Relaxed structures: In2GaP2Sb

In In2GaP2Sb, one In atom in 10 was replaced by Zn, Cd or Pb. All runs used one cell of 30 atoms, in which the atoms and the lattice relaxed.

Zn substituting for In in In2GaP2Sb (I-4m2), 1 in 10, relaxed in r2SCAN:
30
Lattice="-8.2813 4.1467 0 4.1406 8.2932 0 6.2109 2.0733 -9.1154" pbc="T T T"
P 0 6.22 -7.86
P 4.138 6.221 -7.868
P -0.012 10.359 -7.865
P 4.152 10.374 -7.865
P 8.284 10.366 -7.868
In 2.069 6.16 -6.362
In 6.206 6.172 -6.361
In -2.069 6.279 -6.362
In 2.07 10.366 -6.395
In 6.215 10.414 -6.361
Sb -2.034 4.157 -4.567
Sb 2.033 8.283 -4.567
Sb 6.211 8.293 -4.566
Sb 2.281 4.142 -4.465
Sb -2.281 8.298 -4.465
In 0.08 4.139 -2.77
In -0.08 8.301 -2.77
In -4.124 4.194 -2.732
In 4.123 8.246 -2.732
Zn -4.141 8.293 -2.582
P 0.011 2.06 -1.273
P 0 6.22 -1.274
P -4.132 6.307 -1.313
P -4.149 10.279 -1.313
P -0.011 10.38 -1.273
Ga -2.07 2.073 -0.016
Ga -6.175 6.217 -0.024
Ga -2.087 6.222 -0.025
Ga 2.087 6.218 -0.025
Ga -2.106 10.37 -0.024

Zn substituting for In in In2GaP2Sb (I-4m2), 1 in 10, relaxed in PBEsol:
30
Lattice="-8.2406 4.1259 0 4.1198 8.2507 0 6.1802 2.0624 -9.077" pbc="T T T"
P 0 6.188 -7.822
P 4.118 6.188 -7.836
P -0.014 10.306 -7.834
P 4.133 10.321 -7.834
P 8.242 10.313 -7.836
In 2.06 10.313 -6.373
In 2.062 6.126 -6.335
In 6.176 6.136 -6.335
In -2.063 6.25 -6.335
In 6.184 10.365 -6.335
Sb -2.022 4.136 -4.549
Sb 2.021 8.241 -4.549
Sb 6.18 8.251 -4.55
Sb 2.296 4.121 -4.44
Sb -2.297 8.256 -4.44
In 0.089 4.117 -2.765
In -0.09 8.259 -2.765
In -4.103 4.17 -2.721
In 4.102 8.206 -2.721
Zn -4.121 8.251 -2.546
P 0.013 2.05 -1.27
P 0 6.188 -1.275
P -4.111 6.273 -1.306
P -4.13 10.229 -1.306
P -0.013 10.326 -1.27
Ga -2.06 2.063 -0.02
Ga -6.146 6.182 -0.022
Ga -2.073 6.188 -0.025
Ga 2.072 6.188 -0.025
Ga -2.096 10.32 -0.022

Cd substituting for In in In2GaP2Sb (I-4m2), 1 in 10, relaxed in r2SCAN:
30
Lattice="-8.2146 4.223 0 4.1039 8.4388 0 6.1593 2.1079 -9.1652" pbc="T T T"
Ga 0.018 8.419 -9.154
Ga 4.082 12.68 -9.154
P -0.002 6.33 -7.892
P 4.114 6.321 -7.911
P 4.095 10.539 -7.935
P 0.005 10.56 -7.935
P 8.2 10.555 -7.911
In -2.06 6.336 -6.392
In 2.056 6.324 -6.392
In 6.178 6.314 -6.405
In 2.05 10.55 -6.405
In 6.137 10.562 -6.405
Sb -1.997 4.218 -4.602
Sb 2.205 4.218 -4.621
Sb -2.209 8.442 -4.621
Sb 1.993 8.442 -4.602
Sb 6.157 8.438 -4.618
In 0.102 4.229 -2.761
In -0.106 8.432 -2.761
In -4.09 4.21 -2.746
In 4.086 8.45 -2.746
Cd -4.109 8.442 -2.552
P 0.015 2.125 -1.283
P -4.106 6.283 -1.261
P -0.002 6.33 -1.284
P -0.019 10.535 -1.283
P -4.113 10.601 -1.261
Ga -2.054 2.111 -0.004
Ga -2.067 6.298 0
Ga 2.063 6.362 0

Cd substituting for In in In2GaP2Sb (I-4m2), 1 in 10, relaxed in PBEsol:
30
Lattice="-8.1659 4.2066 0 4.0772 8.4014 0 6.1215 2.0974 -9.1215" pbc="T T T"
Ga 0.014 8.38 -9.107
Ga 4.056 12.627 -9.107
P 4.088 6.291 -7.876
P 0.001 10.513 -7.902
P 4.069 10.494 -7.902
P 8.148 10.509 -7.876
P -0.003 6.303 -7.849
In -2.053 6.31 -6.359
In 2.046 6.296 -6.359
In 6.139 6.282 -6.376
In 2.035 10.504 -6.379
In 6.097 10.518 -6.376
Sb -1.973 4.198 -4.581
Sb 2.231 4.199 -4.594
Sb -2.238 8.407 -4.594
Sb 1.966 8.407 -4.581
Sb 6.118 8.4 -4.6
In 0.121 4.21 -2.752
In -0.128 8.395 -2.752
In -4.061 4.189 -2.737
In 4.054 8.417 -2.737
Cd -4.086 8.406 -2.501
P 0.017 2.117 -1.281
P -4.082 6.252 -1.256
P -0.003 6.303 -1.285
P -0.024 10.489 -1.281
P -4.09 10.56 -1.256
Ga -2.042 2.102 -0.007
Ga -2.052 6.269 0
Ga 2.045 6.336 0

Pb substituting for In in In2GaP2Sb (I-4m2), 1 in 10, relaxed in r2SCAN:
30
Lattice="-8.4164 4.2415 0 4.2131 8.4928 0 6.3148 2.1256 -9.0687" pbc="T T T"
Ga 4.211 4.247 -9.065
Ga 4.209 8.467 -9.054
Ga 8.427 8.52 -9.054
Ga -0.008 8.482 -9.047
Ga 4.227 12.747 -9.047
P 0.003 6.368 -7.808
P 4.22 6.358 -7.815
P 0.027 10.631 -7.835
P 4.192 10.598 -7.835
P 8.416 10.63 -7.815
In 6.336 6.393 -6.36
In 6.3 10.594 -6.36
In -2.109 6.331 -6.341
In 2.114 6.405 -6.341
In 2.11 10.615 -6.319
Sb 2.019 4.248 -4.62
Sb -2.013 8.488 -4.62
Sb -2.106 4.239 -4.524
Sb 2.112 8.497 -4.524
Sb 6.318 8.494 -4.548
In -4.218 4.182 -2.734
In -0.003 4.266 -2.716
Pb -4.205 8.489 -2.746
In 0.009 8.471 -2.716
In 4.223 8.554 -2.734
P 0.004 2.157 -1.245
P -4.218 6.242 -1.199
P 0.003 6.368 -1.239
P 0.002 10.58 -1.245
P -4.193 10.736 -1.199

Pb substituting for In in In2GaP2Sb (I-4m2), 1 in 10, relaxed in PBEsol:
30
Lattice="-8.3822 4.2293 0 4.1952 8.4665 0 6.2887 2.1186 -9.0041" pbc="T T T"
Ga 4.194 4.234 -8.996
Ga -0.011 8.462 -8.98
Ga 4.192 8.453 -8.984
Ga 8.391 8.482 -8.984
Ga 4.211 12.702 -8.98
P 0.002 6.349 -7.766
P 4.196 6.342 -7.768
P 0.022 10.594 -7.776
P 4.178 10.57 -7.776
P 8.386 10.593 -7.768
In -2.097 6.313 -6.303
In 2.102 6.385 -6.303
In 6.3 6.378 -6.318
In 2.1 10.582 -6.277
In 6.283 10.557 -6.318
Sb 1.989 4.233 -4.581
Sb -1.984 8.464 -4.581
Sb -2.092 4.228 -4.495
Sb 2.097 8.469 -4.495
Sb 6.291 8.467 -4.514
Pb -4.189 8.463 -2.751
In -4.197 4.182 -2.71
In -0.015 4.248 -2.672
In 0.02 8.45 -2.672
In 4.201 8.516 -2.71
P 0.001 2.138 -1.232
P -4.2 6.254 -1.204
P 0.002 6.349 -1.221
P 0.004 10.56 -1.232
P -4.177 10.672 -1.204
